Crystal record: ScBiO2Se (Cmcm)

This crystal was built from Bi2O2Se (I4/mmm) by replacing 50% of the Bi by Sc in an ordered pattern.

We optimised the atoms and lattice with plane-wave PBE in our DFT code, keeping the symmetry. We then ran the hybrid B3LYP (VASP) and r2SCAN (VASP) on the result. For comparison we relaxed it with the machine-learned potential SevenNet-0.

Computing times, on virtual CPUs of a shared Intel Xeon (Granite Rapids) server
Method | k-points | One run
PBE (our DFT code) | 4×4×4 | 48 s on 1 CPU
r2SCAN (VASP) | 4×4×4 | not given
B3LYP (VASP) | 3×3×3 | not given
SevenNet-0 | n/a | under 1 s on 1 CPU
One run is the wall time to compute the 10-atom cell from scratch, at fixed geometry with those k-points, plus any analysis of its bands, orbitals and charges, which differs between methods.

A machine-learned potential finds that this structure, once disturbed, distorts and gains at least 32 meV per atom. The B3LYP k-mesh misses a band edge, which was reached by a step of 0.21 eV along the PBE bands. Spin-orbit coupling is left out of the properties listed below, though the crystal holds Bi. In PBE, the valence edge lies off the points of symmetry and was only roughly located, which at times puts the hole mass 10% or more off.

{"space_group": "Cmcm (No. 63)", "abc_angstrom": [5.408, 12.034, 5.354], "angles": [90, 90, 90], "sites": [["O", "8e", 0.2389, 0, 0], ["Se", "4c", 0, 0.2496, 0.75], ["Sc", "4c", 0, 0.0757, 0.25], ["Bi", "4c", 0, 0.3881, 0.25]]}

Sc has 4 O at 2.07 and 4 Se at 3.40 to 3.43 Å; Bi has 4 O at 2.37 and 4 Se at 3.15 to 3.17 Å.

Property | Method and value
Band gap (eV) | PBE gives 0.95, B3LYP gives 2.12, r2SCAN gives 1.30
Formation energy (eV/atom) | PBE gives −1.874, SevenNet-0 gives −1.964
Volume per atom (Å³) | PBE gives 17.42, SevenNet-0 gives 17.18
Harmonic-mean electron mass (m_e) | PBE gives 0.550, r2SCAN gives 0.568
Harmonic-mean hole mass (m_e) | PBE gives 0.49, r2SCAN gives 0.51

In PBE the gap is indirect; the valence edge is mainly Se p; the conduction edge is mainly Sc d and Bi p.

At 0 K, PBE finds it unstable against strain.